Ca4Co (Pm-3m)

Ca4Co was built from Ca4Ni (Pm-3m) by replacing Ni by Co.

How was it computed?
We optimised the atoms and lattice with plane-wave r2SCAN in our DFT code, keeping the symmetry. For comparison we relaxed it with the hybrid HSE06 (our DFT code), PBEsol (our DFT code) and the machine-learned potential PET-OMat-S.

Computing times, on virtual CPUs of a shared Intel Xeon server
Method | k-points | One run
r2SCAN (our DFT code) | 7×7×7 | 61 s on 1 CPU
r2SCAN (VASP) | 7×7×7 | not given
PBEsol (our DFT code) | 7×7×7 | 25 s on 1 CPU
LAK (VASP) | 7×7×7 | not given
SCAN+rVV10 (VASP) | 7×7×7 | not given
HISS (our DFT code) | 6×6×6 | 67 s on 4 CPUs
HSE06 (our DFT code) | 6×6×6 | 50 s on 4 CPUs
PET-OMat-S | n/a | under 1 s on 1 CPU
PBEsol+DMFT (w2dynamics) | 8×8×8 | not given
One run is the wall time to compute the 5-atom cell from scratch, at fixed geometry with those k-points, plus any analysis of its bands, orbitals and charges, which differs between methods. DMFT's k-points and times are for primitive cells, which can have fewer atoms, and one run covers its bands and all the iterations of its loop.

The properties listed below are for a state with no moment on Co. HSE06 tends to make a metal's bands too wide and its moments too large, so a GGA is often nearer to measurement. The density of states is a broadened average over interpolated bands, and can be 20% or more from the value at the Fermi level itself.

Where are the atoms?
Cubic, Pm-3m (No. 221), with a = 5.532 Å
Ca 1a (0, 0, 0), 3c (0, 1/2, 1/2)
Co 1b (1/2, 1/2, 1/2)

What does the calculation predict?
Property | Method and value
Formation energy (eV/atom) | r2SCAN gives 0.242, HSE06 gives 0.322, PBEsol gives 0.169, PET-OMat-S gives 0.143
Volume per atom (Å³) | r2SCAN gives 33.86, HSE06 gives 34.03, PBEsol gives 32.25, PET-OMat-S gives 33.87
Bulk modulus (GPa) | HSE06 gives 26, PBEsol gives 27, PET-OMat-S gives 25
Density of states at E_F (states/eV per atom) | r2SCAN gives 0.70, HSE06 gives 0.62, PBEsol gives 0.83
Shear modulus (GPa) | HSE06 gives 16, PBEsol gives 16, PET-OMat-S gives 15
Debye temperature from elasticity (K) | HSE06 gives 281, PBEsol gives 278, PET-OMat-S gives 274
Highest phonon at Γ (cm⁻¹) | r2SCAN gives 200, HSE06 gives 196, PBEsol gives 203, PET-OMat-S gives 203

It has no band gap in r2SCAN. It has none in HISS or HSE06 either. Dynamical mean-field theory (PBEsol+DMFT in w2dynamics; U = 7.3 eV and J = 0.88 eV on Co d) describes the paramagnet at 600 K. Such results depend on U and J. The paramagnet is a Fermi liquid. It has a mass enhancement of 1.3 and no large unscreened d moment.

What is known of its stability?
At 0 K, r2SCAN finds no imaginary vibration at the zone centre. In r2SCAN it is unstable against its elements.